Relaxed structures: Ba2WInO6

One point defect at a time was put into Ba2WInO6: O vacancy; W interstitial; H interstitial. The perfect cell has 30 atoms. Its lattice was held, and the atoms relaxed.

A neutral O vacancy in Ba2WInO6 (Fm-3m), 30-atom cell, relaxed in r2SCAN:
{"group": "Fmm2", "cell": {"a": 8.263, "b": 24.79, "c": 8.263}, "sites": [["Ba", "8b", 0.25, 0.25, 0.0833], ["Ba", "16e", 0.241, 0.0858, 0.0875], ["In", "4a", 0, 0, 0.3749], ["In", "8c", 0, 0.167, 0.833], ["O", "4a", 0, 0, 0.0715], ["O", "8c", 0, 0.0826, 0.8518], ["O", "8c", 0, 0.0913, 0.3214], ["O", "8c", 0, 0.1671, 0.5713], ["O", "8c", 0, 0.1711, 0.0953], ["O", "8c", 0, 0.2467, 0.3353], ["O", "8d", 0.2232, 0, 0.7936], ["O", "16e", 0.238, 0.1686, 0.3333], ["W", "4a", 0, 0, 0.8388], ["W", "8c", 0, 0.168, 0.3334]]}

A neutral O vacancy in Ba2WInO6 (Fm-3m), 30-atom cell, relaxed in PBEsol:
{"group": "Fmm2", "cell": {"a": 8.225, "b": 24.676, "c": 8.225}, "sites": [["Ba", "8b", 0.25, 0.25, 0.083], ["Ba", "16e", 0.2388, 0.0861, 0.0898], ["In", "4a", 0, 0, 0.3882], ["In", "8c", 0, 0.1669, 0.8328], ["O", "4a", 0, 0, 0.0662], ["O", "8c", 0, 0.0815, 0.8469], ["O", "8c", 0, 0.0896, 0.3205], ["O", "8c", 0, 0.1663, 0.5717], ["O", "8c", 0, 0.1705, 0.0948], ["O", "8c", 0, 0.2467, 0.3358], ["O", "8d", 0.2245, 0, 0.7909], ["O", "16e", 0.2384, 0.1679, 0.3333], ["W", "4a", 0, 0, 0.8378], ["W", "8c", 0, 0.1674, 0.3339]]}

A neutral W interstitial in Ba2WInO6 (Fm-3m), 30-atom cell, relaxed in r2SCAN:
{"group": "C2/m", "cell": {"a": 8.263, "b": 8.263, "c": 13.066, "beta": 108.43}, "sites": [["Ba", "4g", 0, 0.3067, 0], ["Ba", "8j", 0.1786, 0.2503, 0.3332], ["In", "2c", 0, 0, 0.5], ["In", "4i", 0.1414, 0.5, 0.8243], ["O", "4h", 0, 0.2636, 0.5], ["O", "4i", 0.0571, 0, 0.6714], ["O", "4i", 0.0753, 0.5, 0.6548], ["O", "4i", 0.1077, 0, 0.1773], ["O", "4i", 0.1156, 0.5, 0.1789], ["O", "4i", 0.2346, 0.5, 0.4961], ["O", "4i", 0.2424, 0.5, 0.9982], ["O", "8j", 0.1482, 0.2344, 0.8294], ["W", "2a", 0, 0, 0], ["W", "2d", 0, 0.5, 0.5], ["W", "4i", 0.1409, 0, 0.8358]]}

A neutral W interstitial in Ba2WInO6 (Fm-3m), 30-atom cell, relaxed in PBEsol:
{"group": "C2/m", "cell": {"a": 8.225, "b": 8.225, "c": 13.005, "beta": 108.43}, "sites": [["Ba", "4g", 0, 0.3108, 0], ["Ba", "8j", 0.179, 0.2499, 0.333], ["In", "2c", 0, 0, 0.5], ["In", "4i", 0.1393, 0.5, 0.8239], ["O", "4h", 0, 0.2629, 0.5], ["O", "4i", 0.0542, 0, 0.6723], ["O", "4i", 0.0798, 0.5, 0.6555], ["O", "4i", 0.1064, 0, 0.1753], ["O", "4i", 0.1202, 0.5, 0.1804], ["O", "4i", 0.2341, 0.5, 0.4939], ["O", "4i", 0.2456, 0.5, 0.9994], ["O", "8j", 0.1466, 0.2369, 0.829], ["W", "2a", 0, 0, 0], ["W", "2d", 0, 0.5, 0.5], ["W", "4i", 0.1395, 0, 0.8357]]}

A neutral H interstitial in Ba2WInO6 (Fm-3m), 30-atom cell, relaxed in r2SCAN:
{"group": "C2/m", "cell": {"a": 8.263, "b": 8.263, "c": 13.066, "beta": 108.43}, "sites": [["Ba", "4g", 0, 0.2657, 0], ["Ba", "8j", 0.1606, 0.2528, 0.3342], ["H", "2a", 0, 0, 0], ["In", "2c", 0, 0, 0.5], ["In", "4i", 0.1829, 0.5, 0.8366], ["O", "4h", 0, 0.2614, 0.5], ["O", "4i", 0.0643, 0, 0.1842], ["O", "4i", 0.0797, 0.5, 0.6572], ["O", "4i", 0.0867, 0.5, 0.1733], ["O", "4i", 0.1041, 0, 0.6708], ["O", "4i", 0.238, 0.5, 0.5027], ["O", "4i", 0.2405, 0.5, 0.0155], ["O", "8j", 0.1773, 0.2399, 0.8311], ["W", "2d", 0, 0.5, 0.5], ["W", "4i", 0.174, 0, 0.8303]]}

A neutral H interstitial in Ba2WInO6 (Fm-3m), 30-atom cell, relaxed in PBEsol:
{"group": "C2/m", "cell": {"a": 8.225, "b": 8.225, "c": 13.005, "beta": 108.43}, "sites": [["Ba", "4g", 0, 0.2684, 0], ["Ba", "8j", 0.1597, 0.2533, 0.334], ["H", "2a", 0, 0, 0], ["In", "2c", 0, 0, 0.5], ["In", "4i", 0.1849, 0.5, 0.837], ["O", "4h", 0, 0.2616, 0.5], ["O", "4i", 0.0639, 0, 0.1846], ["O", "4i", 0.078, 0.5, 0.658], ["O", "4i", 0.0847, 0.5, 0.1725], ["O", "4i", 0.108, 0, 0.6705], ["O", "4i", 0.2389, 0.5, 0.5039], ["O", "4i", 0.2414, 0.5, 0.015], ["O", "8j", 0.1782, 0.2395, 0.8309], ["W", "2d", 0, 0.5, 0.5], ["W", "4i", 0.175, 0, 0.83]]}
